Relaxed structures: PdNi6

Shear strain was applied to PdNi6 between [1-100] and [0001]. The strain is the decrease of the right angle between them, in hundredths of a radian. Indices refer to the conventional cell of the ordered crystal (R-3). On the cubic axes of the simpler crystal in which Ni and Pd aren't told apart, [0001] is of the type <111> and [1-100] is of the type <541>. Only the atoms relaxed in the strained cells.

PdNi6 (R-3), +0.75% shear strain between [1-100] and [0001], spin-polarized, relaxed in PBE (VASP):
{"group": "P-1", "cell": {"a": 4.385, "b": 4.406, "c": 4.406, "alpha": 99.35, "beta": 99.67, "gamma": 99.67}, "sites": [["Ni", "2i", 0.1462, 0.5748, 0.2971], ["Ni", "2i", 0.297, 0.146, 0.5751], ["Ni", "2i", 0.4244, 0.7023, 0.8535], ["Pd", "1a", 0, 0, 0]]}

PdNi6 (R-3), +1.5% shear strain between [1-100] and [0001], spin-polarized, relaxed in PBE (VASP):
{"group": "P-1", "cell": {"a": 4.371, "b": 4.412, "c": 4.412, "alpha": 99.14, "beta": 99.77, "gamma": 99.77}, "sites": [["Ni", "2i", 0.1462, 0.5745, 0.297], ["Ni", "2i", 0.2967, 0.1457, 0.5751], ["Ni", "2i", 0.424, 0.7018, 0.8532], ["Pd", "1a", 0, 0, 0]]}

PdNi6 (R-3), +2.25% shear strain between [1-100] and [0001], spin-polarized, relaxed in PBE (VASP):
{"group": "P-1", "cell": {"a": 4.358, "b": 4.419, "c": 4.419, "alpha": 98.93, "beta": 99.88, "gamma": 99.88}, "sites": [["Ni", "2i", 0.1463, 0.5741, 0.2968], ["Ni", "2i", 0.2964, 0.1454, 0.575], ["Ni", "2i", 0.4236, 0.7013, 0.8529], ["Pd", "1a", 0, 0, 0]]}
